Relaxed structures: Nb2C

The amount of N in Nb2C was varied, by putting it in place of one C atom in cells of 27, 18 and 12 atoms. In each cell the atoms and the lattice relaxed.

N substituting for C in Nb2C (P-3m1), 11.1% N, relaxed in PBEsol (VASP):
{"group": "R-3m", "cell": {"a": 9.321, "c": 14.806}, "sites": [["C", "6c", 0, 0, 0.3329], ["C", "18f", 0, 0.3334, 0], ["N", "3a", 0, 0, 0], ["Nb", "18h", 0.1109, 0.2217, 0.9171], ["Nb", "18h", 0.1109, 0.2218, 0.5834], ["Nb", "18h", 0.1109, 0.5554, 0.9164]]}

N substituting for C in Nb2C (P-3m1), 16.7% N, relaxed in PBEsol (VASP):
{"group": "P-31m", "cell": {"a": 5.382, "c": 9.851}, "sites": [["C", "1b", 0, 0, 0.5], ["C", "2c", "1/3", "2/3", 0], ["C", "2d", "1/3", "2/3", 0.5], ["N", "1a", 0, 0, 0], ["Nb", "6k", 0, 0.3323, 0.1241], ["Nb", "6k", 0, 0.3333, 0.6256]]}

N substituting for C in Nb2C (P-3m1), 25% N, relaxed in PBEsol (VASP):
{"group": "C2/m", "cell": {"a": 9.822, "b": 6.217, "c": 7.284, "beta": 132.31}, "sites": [["C", "2b", 0, 0.5, 0], ["C", "4f", 0.25, 0.25, 0.5], ["N", "2a", 0, 0, 0], ["Nb", "4i", 0.0418, 0.5, 0.3336], ["Nb", "4i", 0.0421, 0, 0.3338], ["Nb", "8j", 0.207, 0.2498, 0.1659]]}
